Relaxed structures: MgZn4Se5

In MgZn4Se5, every Se atom was replaced by S or Te. Each began in the structure of MgZn4Se5, and the atoms and the lattice relaxed within its symmetry.

MgZn4Se5 (I-4), relaxed in r2SCAN (our DFT code):
{"group": "I-4", "cell": {"a": 9.045, "c": 5.726}, "sites": [["Mg", "2d", 0, 0.5, 0.75], ["Se", "2b", 0, 0, 0.5], ["Se", "8g", 0.1038, 0.7054, 0.0101], ["Zn", "8g", 0.0995, 0.1974, 0.249]]}

MgZn4Se5 (I-4), relaxed in LDA (CP2K):
{"group": "I-4", "cell": {"a": 8.935, "c": 5.659}, "sites": [["Mg", "2d", 0, 0.5, 0.75], ["Se", "2b", 0, 0, 0.5], ["Se", "8g", 0.1046, 0.7071, 0.0125], ["Zn", "8g", 0.0996, 0.1968, 0.2498]]}

MgZn4S5 (I-4), relaxed in LDA (CP2K):
{"group": "I-4", "cell": {"a": 8.493, "c": 5.38}, "sites": [["Mg", "2d", 0, 0.5, 0.75], ["S", "2b", 0, 0, 0.5], ["S", "8g", 0.1051, 0.7076, 0.0131], ["Zn", "8g", 0.0993, 0.1968, 0.2495]]}

MgZn4Te5 (I-4), relaxed in LDA (CP2K):
{"group": "I-4", "cell": {"a": 9.644, "c": 6.109}, "sites": [["Mg", "2d", 0, 0.5, 0.75], ["Te", "2b", 0, 0, 0.5], ["Te", "8g", 0.1048, 0.7077, 0.0138], ["Zn", "8g", 0.0998, 0.1964, 0.2498]]}

MgZn4S5 (I-4), held on the lattice of MgZn4Se5, relaxed in r2SCAN (our DFT code):
{"group": "I-4", "cell": {"a": 9.045, "c": 5.727}, "sites": [["Mg", "2d", 0, 0.5, 0.75], ["S", "2b", 0, 0, 0.5], ["S", "8g", 0.1041, 0.7059, 0.0101], ["Zn", "8g", 0.099, 0.1976, 0.2477]]}

MgZn4S5 (I-4), held on the lattice of MgZn4Se5, relaxed in PBEsol (our DFT code):
{"group": "I-4", "cell": {"a": 8.999, "c": 5.7}, "sites": [["Mg", "2d", 0, 0.5, 0.75], ["S", "2b", 0, 0, 0.5], ["S", "8g", 0.1047, 0.7068, 0.0116], ["Zn", "8g", 0.0989, 0.1973, 0.2478]]}

MgZn4S5 (I-4), held on the lattice of MgZn4Se5, relaxed in LDA (CP2K):
{"group": "I-4", "cell": {"a": 8.936, "c": 5.66}, "sites": [["Mg", "2d", 0, 0.5, 0.75], ["S", "2b", 0, 0, 0.5], ["S", "8g", 0.1058, 0.7087, 0.0143], ["Zn", "8g", 0.0987, 0.1968, 0.2479]]}
